Relaxed structures: Cs2CdSbH

In Cs2CdSbH, a fraction x of the Cd atoms was replaced by Zn. Every composition used one cell of 10 atoms with 2 of these sites, and the atoms and the lattice relaxed.

Cs2CdSbH (P21/m), relaxed in PBEsol (GPAW):
{"group": "P2_1/m", "cell": {"a": 7.83, "b": 4.739, "c": 10.488, "beta": 109.02}, "sites": [["Cd", "2e", 0.4517, 0.25, 0.2427], ["Cs", "2e", 0.1885, 0.75, 0.4023], ["Cs", "2e", 0.2141, 0.75, 0.9535], ["H", "2e", 0.2018, 0.25, 0.1755], ["Sb", "2e", 0.3549, 0.25, 0.7129]]}

Cs2CdSbH (P21/m), relaxed in LDA (VASP):
{"group": "P2_1/m", "cell": {"a": 7.714, "b": 4.7, "c": 10.071, "beta": 108.11}, "sites": [["Cd", "2e", 0.4535, 0.25, 0.2444], ["Cs", "2e", 0.1837, 0.75, 0.3987], ["Cs", "2e", 0.2081, 0.75, 0.9566], ["H", "2e", 0.2024, 0.25, 0.1781], ["Sb", "2e", 0.3524, 0.25, 0.7128]]}

Cs2CdSbH (P21/m), relaxed in mBEEF (VASP):
{"group": "P2_1/m", "cell": {"a": 8.042, "b": 4.818, "c": 11.134, "beta": 109.85}, "sites": [["Cd", "2e", 0.4558, 0.25, 0.2421], ["Cs", "2e", 0.1935, 0.75, 0.4066], ["Cs", "2e", 0.2198, 0.75, 0.9518], ["H", "2e", 0.206, 0.25, 0.1749], ["Sb", "2e", 0.3571, 0.25, 0.7144]]}

Cs2CdSbH (P21/m), relaxed in AM05 (SIESTA):
{"group": "P2_1/m", "cell": {"a": 7.907, "b": 4.795, "c": 10.74, "beta": 109.56}, "sites": [["Cd", "2e", 0.4463, 0.25, 0.2405], ["Cs", "2e", 0.1954, 0.75, 0.4069], ["Cs", "2e", 0.2202, 0.75, 0.9509], ["H", "2e", 0.1973, 0.25, 0.1734], ["Sb", "2e", 0.3565, 0.25, 0.7134]]}

Cs4ZnCdSb2H2 (Pm), relaxed in LDA (VASP):
{"group": "Pm", "cell": {"a": 7.633, "b": 4.561, "c": 10.204, "beta": 108.51}, "sites": [["Cd", "1a", 0.4539, 0, 0.241], ["Cs", "1a", 0.7927, 0, 0.0396], ["Cs", "1a", 0.812, 0, 0.6044], ["Cs", "1b", 0.1923, 0.5, 0.4045], ["Cs", "1b", 0.2065, 0.5, 0.9531], ["H", "1a", 0.2011, 0, 0.1744], ["H", "1b", 0.7744, 0.5, 0.8171], ["Sb", "1a", 0.3664, 0, 0.7186], ["Sb", "1b", 0.6571, 0.5, 0.2878], ["Zn", "1b", 0.5436, 0.5, 0.7595]]}

Cs4ZnCdSb2H2 (Pm), relaxed in r2SCAN (VASP):
{"group": "Pm", "cell": {"a": 7.893, "b": 4.664, "c": 10.838, "beta": 109.29}, "sites": [["Cd", "1a", 0.4544, 0, 0.2401], ["Cs", "1a", 0.7877, 0, 0.0428], ["Cs", "1a", 0.8068, 0, 0.6003], ["Cs", "1b", 0.1962, 0.5, 0.4082], ["Cs", "1b", 0.2137, 0.5, 0.9514], ["H", "1a", 0.2044, 0, 0.1716], ["H", "1b", 0.7699, 0.5, 0.8181], ["Sb", "1a", 0.3698, 0, 0.7195], ["Sb", "1b", 0.6533, 0.5, 0.2873], ["Zn", "1b", 0.5439, 0.5, 0.7608]]}

Cs4ZnCdSb2H2 (Pm), relaxed in AM05 (SIESTA):
{"group": "Pm", "cell": {"a": 7.827, "b": 4.672, "c": 10.753, "beta": 109.68}, "sites": [["Cd", "1a", 0.4466, 0, 0.2387], ["Cs", "1a", 0.7818, 0, 0.0458], ["Cs", "1a", 0.8017, 0, 0.5972], ["Cs", "1b", 0.1999, 0.5, 0.412], ["Cs", "1b", 0.2199, 0.5, 0.9483], ["H", "1a", 0.1961, 0, 0.1689], ["H", "1b", 0.7795, 0.5, 0.8205], ["Sb", "1a", 0.3709, 0, 0.7186], ["Sb", "1b", 0.651, 0.5, 0.2881], ["Zn", "1b", 0.5525, 0.5, 0.762]]}

Cs2ZnSbH (P21/m), relaxed in r2SCAN (VASP):
{"group": "P2_1/m", "cell": {"a": 7.792, "b": 4.533, "c": 10.878, "beta": 109.69}, "sites": [["Cs", "2e", 0.1957, 0.75, 0.4043], ["Cs", "2e", 0.2126, 0.75, 0.9535], ["H", "2e", 0.224, 0.25, 0.1789], ["Sb", "2e", 0.3668, 0.25, 0.7182], ["Zn", "2e", 0.4527, 0.25, 0.2387]]}

Cs2ZnSbH (P21/m), relaxed in AM05 (SIESTA):
{"group": "P2_1/m", "cell": {"a": 7.727, "b": 4.557, "c": 10.729, "beta": 109.8}, "sites": [["Cs", "2e", 0.2008, 0.75, 0.407], ["Cs", "2e", 0.2173, 0.75, 0.9523], ["H", "2e", 0.2186, 0.25, 0.1765], ["Sb", "2e", 0.365, 0.25, 0.7177], ["Zn", "2e", 0.4481, 0.25, 0.2369]]}
